Relaxed structures: Cd4S2SeTe

In Cd4S2SeTe, every Cd atom was replaced by Mg or Hg. Each began in the structure of Cd4S2SeTe, and the atoms and the lattice relaxed within its symmetry.

Cd4S2SeTe (Amm2), relaxed in LDA (GPAW):
{"group": "Amm2", "cell": {"a": 4.228, "b": 8.45, "c": 11.914}, "sites": [["Cd", "2a", 0, 0, 0.0047], ["Cd", "2a", 0, 0, 0.5163], ["Cd", "4e", 0.5, 0.2411, 0.7395], ["S", "4d", 0, 0.2476, 0.1251], ["Se", "2b", 0.5, 0, 0.8753], ["Te", "2b", 0.5, 0, 0.3746]]}

Cd4S2SeTe (Amm2), relaxed in r2SCAN+SOC (our DFT code):
{"group": "Amm2", "cell": {"a": 4.327, "b": 8.652, "c": 12.186}, "sites": [["Cd", "2a", 0, 0, 0.0045], ["Cd", "2a", 0, 0, 0.5166], ["Cd", "4e", 0.5, 0.2407, 0.7395], ["S", "4d", 0, 0.2478, 0.1251], ["Se", "2b", 0.5, 0, 0.8753], ["Te", "2b", 0.5, 0, 0.3745]]}

Cd4S2SeTe (Amm2), relaxed in HSE06 (our DFT code):
{"group": "Amm2", "cell": {"a": 4.33, "b": 8.66, "c": 12.226}, "sites": [["Cd", "2a", 0, 0, 0.0045], ["Cd", "2a", 0, 0, 0.5161], ["Cd", "4e", 0.5, 0.2409, 0.7397], ["S", "4d", 0, 0.2481, 0.1251], ["Se", "2b", 0.5, 0, 0.8753], ["Te", "2b", 0.5, 0, 0.3745]]}

Cd4S2SeTe (Amm2), relaxed in vdW-DF-C09 (SIESTA):
{"group": "Amm2", "cell": {"a": 4.279, "b": 8.555, "c": 12.046}, "sites": [["Cd", "2a", 0, 0, 0.0044], ["Cd", "2a", 0, 0, 0.5183], ["Cd", "4e", 0.5, 0.2408, 0.7386], ["S", "4d", 0, 0.2467, 0.1251], ["Se", "2b", 0.5, 0, 0.8749], ["Te", "2b", 0.5, 0, 0.375]]}

Mg4S2SeTe (Amm2), relaxed in PBEsol (our DFT code):
{"group": "Amm2", "cell": {"a": 4.195, "b": 8.393, "c": 11.759}, "sites": [["Mg", "2a", 0, 0, 0.005], ["Mg", "2a", 0, 0, 0.5196], ["Mg", "4e", 0.5, 0.2389, 0.7377], ["S", "4d", 0, 0.2475, 0.1252], ["Se", "2b", 0.5, 0, 0.8749], ["Te", "2b", 0.5, 0, 0.3745]]}

Mg4S2SeTe (Amm2), relaxed in r2SCAN+SOC (our DFT code):
{"group": "Amm2", "cell": {"a": 4.203, "b": 8.411, "c": 11.807}, "sites": [["Mg", "2a", 0, 0, 0.0051], ["Mg", "2a", 0, 0, 0.5191], ["Mg", "4e", 0.5, 0.2389, 0.738], ["S", "4d", 0, 0.2482, 0.1252], ["Se", "2b", 0.5, 0, 0.875], ["Te", "2b", 0.5, 0, 0.3744]]}

Hg4S2SeTe (Amm2), relaxed in LDA (GPAW):
{"group": "Amm2", "cell": {"a": 4.271, "b": 8.546, "c": 12.082}, "sites": [["Hg", "2a", 0, 0, 0.0043], ["Hg", "2a", 0, 0, 0.5158], ["Hg", "4e", 0.5, 0.2427, 0.7402], ["S", "4d", 0, 0.248, 0.1249], ["Se", "2b", 0.5, 0, 0.8749], ["Te", "2b", 0.5, 0, 0.3748]]}

Hg4S2SeTe (Amm2), relaxed in r2SCAN+SOC (our DFT code):
{"group": "Amm2", "cell": {"a": 4.337, "b": 8.676, "c": 12.269}, "sites": [["Hg", "2a", 0, 0, 0.0036], ["Hg", "2a", 0, 0, 0.5167], ["Hg", "4e", 0.5, 0.2429, 0.7401], ["S", "4d", 0, 0.2479, 0.1249], ["Se", "2b", 0.5, 0, 0.8745], ["Te", "2b", 0.5, 0, 0.3752]]}

Hg4S2SeTe (Amm2), relaxed in HSE06 (our DFT code):
{"group": "Amm2", "cell": {"a": 4.346, "b": 8.696, "c": 12.32}, "sites": [["Hg", "2a", 0, 0, 0.0035], ["Hg", "2a", 0, 0, 0.5159], ["Hg", "4e", 0.5, 0.2428, 0.7404], ["S", "4d", 0, 0.2484, 0.125], ["Se", "2b", 0.5, 0, 0.8747], ["Te", "2b", 0.5, 0, 0.375]]}

Hg4S2SeTe (Amm2), relaxed in vdW-DF-C09 (SIESTA):
{"group": "Amm2", "cell": {"a": 4.301, "b": 8.604, "c": 12.044}, "sites": [["Hg", "2a", 0, 0, 0.0031], ["Hg", "2a", 0, 0, 0.5191], ["Hg", "4e", 0.5, 0.2436, 0.739], ["S", "4d", 0, 0.2463, 0.125], ["Se", "2b", 0.5, 0, 0.8734], ["Te", "2b", 0.5, 0, 0.3764]]}

Hg4S2SeTe (Amm2), held on the lattice of Cd4S2SeTe, relaxed in r2SCAN (our DFT code):
{"group": "Amm2", "cell": {"a": 4.329, "b": 8.655, "c": 12.187}, "sites": [["Hg", "2a", 0, 0, 0.0036], ["Hg", "2a", 0, 0, 0.5169], ["Hg", "4e", 0.5, 0.2427, 0.7399], ["S", "4d", 0, 0.2474, 0.1249], ["Se", "2b", 0.5, 0, 0.8746], ["Te", "2b", 0.5, 0, 0.3752]]}

Hg4S2SeTe (Amm2), held on the lattice of Cd4S2SeTe, relaxed in PBEsol (our DFT code):
{"group": "Amm2", "cell": {"a": 4.287, "b": 8.569, "c": 12.087}, "sites": [["Hg", "2a", 0, 0, 0.0041], ["Hg", "2a", 0, 0, 0.5168], ["Hg", "4e", 0.5, 0.2422, 0.7397], ["S", "4d", 0, 0.2475, 0.1249], ["Se", "2b", 0.5, 0, 0.8749], ["Te", "2b", 0.5, 0, 0.3749]]}

Hg4S2SeTe (Amm2), held on the lattice of Cd4S2SeTe, relaxed in r2SCAN+SOC (our DFT code):
{"group": "Amm2", "cell": {"a": 4.327, "b": 8.652, "c": 12.186}, "sites": [["Hg", "2a", 0, 0, 0.0037], ["Hg", "2a", 0, 0, 0.5168], ["Hg", "4e", 0.5, 0.2428, 0.7399], ["S", "4d", 0, 0.2477, 0.1249], ["Se", "2b", 0.5, 0, 0.8746], ["Te", "2b", 0.5, 0, 0.3752]]}

Hg4S2SeTe (Amm2), held on the lattice of Cd4S2SeTe, relaxed in HSE06 (our DFT code):
{"group": "Amm2", "cell": {"a": 4.33, "b": 8.66, "c": 12.226}, "sites": [["Hg", "2a", 0, 0, 0.0036], ["Hg", "2a", 0, 0, 0.5161], ["Hg", "4e", 0.5, 0.2426, 0.7403], ["S", "4d", 0, 0.2481, 0.125], ["Se", "2b", 0.5, 0, 0.8748], ["Te", "2b", 0.5, 0, 0.375]]}
